Relaxed structures: CaSnF6

In CaSnF6, one Sn atom in 4 was replaced by Si, Ga or In. All runs used one cell of 32 atoms, in which the atoms and the lattice relaxed.

Si substituting for Sn in CaSnF6 (Fm-3m), 1 in 4, relaxed in r2SCAN (VASP):
{"group": "R-3", "cell": {"a": 10.668, "c": 14.77}, "sites": [["Ca", "3a", 0, 0, 0], ["Ca", "9e", 0, 0.5, 0], ["F", "18f", 0.0044, 0.6468, 0.417], ["F", "18f", 0.01, 0.186, 0.7573], ["F", "18f", 0.0154, 0.8368, 0.9093], ["F", "18f", 0.0357, 0.1445, 0.4331], ["Si", "3b", 0, 0, 0.5], ["Sn", "9d", 0, 0.5, 0.5]]}

Si substituting for Sn in CaSnF6 (Fm-3m), 1 in 4, relaxed in PBEsol (VASP):
{"group": "R-3", "cell": {"a": 11.088, "c": 14.487}, "sites": [["Ca", "3a", 0, 0, 0], ["Ca", "9e", 0, 0.5, 0], ["F", "18f", 0.0047, 0.198, 0.7602], ["F", "18f", 0.0197, 0.6455, 0.4126], ["F", "18f", 0.0266, 0.849, 0.9099], ["F", "18f", 0.0507, 0.1437, 0.4315], ["Si", "3b", 0, 0, 0.5], ["Sn", "9d", 0, 0.5, 0.5]]}

Ga substituting for Sn in CaSnF6 (Fm-3m), 1 in 4, spin-polarized, relaxed in r2SCAN (VASP):
{"group": "Pm-3m", "cell": {"a": 8.408}, "sites": [["Ca", "1a", 0, 0, 0], ["Ca", "3c", 0, 0.5, 0.5], ["F", "6e", 0, 0, 0.2657], ["F", "6f", 0.2741, 0.5, 0.5], ["F", "12h", 0, 0.2345, 0.5], ["Ga", "1b", 0.5, 0.5, 0.5], ["Sn", "3d", 0, 0, 0.5]]}

Ga substituting for Sn in CaSnF6 (Fm-3m), 1 in 4, spin-polarized, relaxed in PBEsol (VASP):
{"group": "Pm-3m", "cell": {"a": 8.397}, "sites": [["Ca", "1a", 0, 0, 0], ["Ca", "3c", 0, 0.5, 0.5], ["F", "6e", 0, 0, 0.2648], ["F", "6f", 0.2732, 0.5, 0.5], ["F", "12h", 0, 0.2354, 0.5], ["Ga", "1b", 0.5, 0.5, 0.5], ["Sn", "3d", 0, 0, 0.5]]}

In substituting for Sn in CaSnF6 (Fm-3m), 1 in 4, spin-polarized, relaxed in r2SCAN (VASP):
{"group": "Pm-3m", "cell": {"a": 8.5}, "sites": [["Ca", "1a", 0, 0, 0], ["Ca", "3c", 0, 0.5, 0.5], ["F", "6e", 0, 0, 0.267], ["F", "6f", 0.258, 0.5, 0.5], ["F", "12h", 0, 0.2327, 0.5], ["In", "1b", 0.5, 0.5, 0.5], ["Sn", "3d", 0, 0, 0.5]]}

In substituting for Sn in CaSnF6 (Fm-3m), 1 in 4, spin-polarized, relaxed in PBEsol (VASP):
{"group": "Pm-3m", "cell": {"a": 8.488}, "sites": [["Ca", "1a", 0, 0, 0], ["Ca", "3c", 0, 0.5, 0.5], ["F", "6e", 0, 0, 0.266], ["F", "6f", 0.2571, 0.5, 0.5], ["F", "12h", 0, 0.2336, 0.5], ["In", "1b", 0.5, 0.5, 0.5], ["Sn", "3d", 0, 0, 0.5]]}
